Monoclinic Pd2Cu5 from first principles

Pd2Cu5 was derived from Pd2Ag5 (C2/m) by replacing Ag by Cu.

How was it computed?
The geometry is from r2SCAN (VASP, 500 eV cutoff) under symmetry constraints. Values from the machine-learned potential PET-OMat-S and SOGGA (VASP) follow a separate relaxation.

Computing times, on virtual CPUs of a shared Intel Xeon server
Method | k-points | One run
r2SCAN (VASP) | 10×10×6 | 2.8 min on 16 CPUs
SOGGA (VASP) | 10×10×6 | 2.8 min on 2 CPUs
PET-OMat-S | n/a | under 1 s on 1 CPU
One run is the wall time to compute the 7-atom cell from scratch, at fixed geometry with those k-points, plus any analysis of its bands, orbitals and charges, which differs between methods.

SOGGA is a GGA for solids, which keeps the gradient expansion to second order. The density of states is a broadened average over interpolated bands, and can be 20% or more from the value at the Fermi level itself.

What does the calculation predict?
Property | r2SCAN | PET-OMat-S | SOGGA
Formation energy (eV/atom) | −0.101 | −0.103 | −0.089
Volume per atom (Å³) | 12.56 | 12.89 | 12.21
Bulk modulus (GPa) | n/a | 153 | n/a
Density of states within 0.4 eV of E_F (states/eV per atom) | 0.29 | n/a | 0.32

It has no band gap in r2SCAN, and the states at the Fermi level are mainly Cu d and Pd d.

What is known of its stability?
At 0 K, PET-OMat-S finds no imaginary vibration in a supercell of 56 atoms.

Where are the atoms?
The crystal is monoclinic (C2/m). Its primitive cell in extended XYZ format, in Å:
7
Lattice="4.1266 -1.8327 0.0111 4.1266 1.8327 0.0111 -0.8609 0 5.8119" pbc="T T T"
Pd 3.289 0 1.628
Pd 4.103 0 4.206
Cu 0 0 0
Cu 0.83 0 2.495
Cu 6.562 0 3.339
Cu 1.621 0 4.983
Cu 5.771 0 0.851